Monoclinic KScCd2F8 from first principles

This crystal was modelled from KScZn2F8 (Cm; itself made from BaMgF4 by substitution) by replacing Zn by Cd.

How was it computed?
GPAW relaxed the cell in PBE, with GPAW's PBE PAW data sets, plane waves to 600 eV, Gaussian smearing of 0.02 eV.

Computing times, on virtual CPUs of a shared server
Method | k-points | One run
PBE (GPAW) | 6×6×4 | 4.2 min on 6 CPUs
One run is the wall time to compute the 12-atom cell from scratch, at fixed geometry with those k-points, plus any analysis of its bands, orbitals and charges, which differs between methods.

An atom moved by 1.4 Å as the cell relaxed, so its bonds may not be those that it was built with.

Where are the atoms?
The crystal is monoclinic, Cm (No. 8), with a = 17.343 Å, b = 4.122 Å, c = 6.549 Å, β = 99.0°. Its sites are F 2a (0.6163, 0, 0.357), 2a (0.3895, 0, 0.679), 2a (0.2129, 0, 0.522), 2a (0.7808, 0, 0.784), 2a (0.9586, 0, 0.010), 2a (0.0133, 0, 0.479), 2a (0.8134, 0, 0.355), 2a (0.1722, 0, 0.078); K 2a (0.3205, 0, 0.049); Sc 2a (0.7260, 0, 0.505); Cd 2a (0.0710, 0, 0.212), 2a (0.9256, 0, 0.670). K has 8 F at 2.61 to 3.20 Å; Sc has 5 F at 1.93 to 2.08 Å.

What does the calculation predict?
Band gap (eV): PBE gives 3.66
Formation energy (eV/atom): PBE gives −2.761
Volume per atom (Å³): PBE gives 19.27
Harmonic-mean electron mass (m_e): PBE gives 0.697

In PBE the valence edge is mainly F p. The machine-learned potential PET-MAD-S 1.6 has no result, as it relaxes the crystal to another structure.